Relaxed structures: SrAu2Zn2

Films of SrAu2Zn2 with (100) faces were cut to different thicknesses. Each has the bulk's composition, and bare surfaces. Indices refer to the conventional cell of the ordered crystal (I4/mmm). The in-plane lattice was held at the bulk's, and all atoms relaxed.

SrAu2Zn2 (I4/mmm), relaxed in r2SCAN+D3(BJ):
{"group": "I4/mmm", "cell": {"a": 4.213, "c": 11.756}, "sites": [["Au", "4e", 0, 0, 0.3807], ["Sr", "2a", 0, 0, 0], ["Zn", "4d", 0, 0.5, 0.25]]}

The (100) surface of SrAu2Zn2 (I4/mmm), 4.2 Å film, relaxed in r2SCAN:
10
Lattice="11.75 0 0 0 4.2604 0 0 0 15.1037" pbc="T T F"
Au 1.384 2.13 6.491
Au 10.366 2.13 6.491
Zn 2.857 0 6.61
Zn 8.893 0 6.61
Sr 5.875 2.13 6.755
Sr 0 0 8.349
Zn 3.018 2.13 8.494
Zn 8.732 2.13 8.494
Au 4.491 0 8.613
Au 7.259 0 8.613

The (100) surface of SrAu2Zn2 (I4/mmm), 4.2 Å film, relaxed in PBEsol:
10
Lattice="11.7428 0 0 0 4.2065 0 0 0 15.1037" pbc="T T F"
Au 1.365 2.103 6.495
Au 10.378 2.103 6.495
Zn 2.849 0 6.635
Zn 8.894 0 6.635
Sr 5.871 2.103 6.766
Sr 0 0 8.338
Zn 3.022 2.103 8.469
Zn 8.721 2.103 8.469
Au 4.506 0 8.609
Au 7.237 0 8.609

The (100) surface of SrAu2Zn2 (I4/mmm), 4.2 Å film, relaxed in r2SCAN+D3(BJ):
10
Lattice="11.756 0 0 0 4.2128 0 0 0 15.1037" pbc="T T F"
Au 1.379 2.106 6.477
Au 10.377 2.106 6.477
Zn 2.875 0 6.612
Zn 8.881 0 6.612
Sr 5.878 2.106 6.748
Sr 0 0 8.356
Zn 3.003 2.106 8.491
Zn 8.753 2.106 8.491
Au 4.499 0 8.627
Au 7.257 0 8.627

The (100) surface of SrAu2Zn2 (I4/mmm), 6.3 Å film, relaxed in r2SCAN:
15
Lattice="11.75 0 0 0 4.2604 0 0 0 17.2075" pbc="T T F"
Zn 2.903 0 6.534
Zn 8.847 0 6.534
Au 1.392 2.13 6.525
Au 10.358 2.13 6.525
Sr 5.875 2.13 6.596
Sr 0 0 8.604
Au 4.483 0 8.604
Au 7.267 0 8.604
Zn 2.954 2.13 8.604
Zn 8.796 2.13 8.604
Sr 5.875 2.13 10.611
Zn 2.903 0 10.674
Zn 8.847 0 10.674
Au 1.392 2.13 10.683
Au 10.358 2.13 10.683

The (100) surface of SrAu2Zn2 (I4/mmm), 6.3 Å film, relaxed in PBEsol:
15
Lattice="11.7428 0 0 0 4.2065 0 0 0 17.2075" pbc="T T F"
Au 1.369 2.103 6.539
Au 10.374 2.103 6.539
Zn 2.878 0 6.581
Zn 8.865 0 6.581
Sr 5.871 2.103 6.629
Sr 0 0 8.604
Au 4.497 0 8.604
Au 7.246 0 8.604
Zn 2.948 2.103 8.604
Zn 8.795 2.103 8.604
Zn 2.878 0 10.627
Zn 8.865 0 10.627
Sr 5.871 2.103 10.578
Au 1.369 2.103 10.669
Au 10.374 2.103 10.669

The (100) surface of SrAu2Zn2 (I4/mmm), 6.3 Å film, relaxed in r2SCAN+D3(BJ):
15
Lattice="11.756 0 0 0 4.2128 0 0 0 17.2075" pbc="T T F"
Zn 2.923 0 6.531
Zn 8.833 0 6.531
Au 1.388 2.106 6.522
Au 10.368 2.106 6.522
Sr 5.878 2.106 6.582
Sr 0 0 8.604
Au 4.49 0 8.604
Au 7.266 0 8.604
Zn 2.942 2.106 8.604
Zn 8.815 2.106 8.604
Sr 5.878 2.106 10.625
Zn 2.923 0 10.676
Zn 8.833 0 10.676
Au 1.388 2.106 10.686
Au 10.368 2.106 10.686

The (100) surface of SrAu2Zn2 (I4/mmm), 8.4 Å film, relaxed in r2SCAN:
20
Lattice="11.75 0 0 0 4.2604 0 0 0 19.3112" pbc="T T F"
Zn 2.872 0 6.516
Zn 8.878 0 6.516
Au 1.387 2.13 6.575
Sr 5.875 2.13 6.559
Au 10.363 2.13 6.575
Au 4.481 0 8.539
Au 7.269 0 8.539
Sr 0 0 8.622
Zn 2.969 2.13 8.653
Zn 8.781 2.13 8.653
Zn 2.906 0 10.658
Zn 8.844 0 10.658
Sr 5.875 2.13 10.689
Au 1.394 2.13 10.772
Au 10.356 2.13 10.772
Au 4.488 0 12.736
Au 7.262 0 12.736
Sr 0 0 12.752
Zn 3.003 2.13 12.795
Zn 8.747 2.13 12.795

The (100) surface of SrAu2Zn2 (I4/mmm), 8.4 Å film, relaxed in PBEsol:
20
Lattice="11.7428 0 0 0 4.2065 0 0 0 19.3112" pbc="T T F"
Zn 2.844 0 6.585
Zn 8.899 0 6.585
Au 1.361 2.103 6.562
Sr 5.871 2.103 6.611
Au 10.382 2.103 6.562
Sr 0 0 8.612
Au 4.491 0 8.565
Au 7.252 0 8.565
Zn 2.947 2.103 8.641
Zn 8.796 2.103 8.641
Zn 2.924 0 10.67
Zn 8.819 0 10.67
Au 1.381 2.103 10.747
Sr 5.871 2.103 10.699
Au 10.362 2.103 10.747
Sr 0 0 12.7
Au 4.511 0 12.749
Au 7.232 0 12.749
Zn 3.027 2.103 12.726
Zn 8.715 2.103 12.726

The (100) surface of SrAu2Zn2 (I4/mmm), 8.4 Å film, relaxed in r2SCAN+D3(BJ):
20
Lattice="11.756 0 0 0 4.2128 0 0 0 19.3112" pbc="T T F"
Zn 2.902 0 6.509
Zn 8.854 0 6.509
Sr 5.878 2.106 6.546
Au 1.384 2.106 6.563
Au 10.372 2.106 6.563
Sr 0 0 8.615
Au 4.489 0 8.551
Au 7.267 0 8.551
Zn 2.953 2.106 8.646
Zn 8.803 2.106 8.646
Zn 2.925 0 10.665
Zn 8.831 0 10.665
Sr 5.878 2.106 10.696
Au 1.389 2.106 10.76
Au 10.367 2.106 10.76
Au 4.494 0 12.748
Au 7.262 0 12.748
Sr 0 0 12.766
Zn 2.976 2.106 12.802
Zn 8.78 2.106 12.802
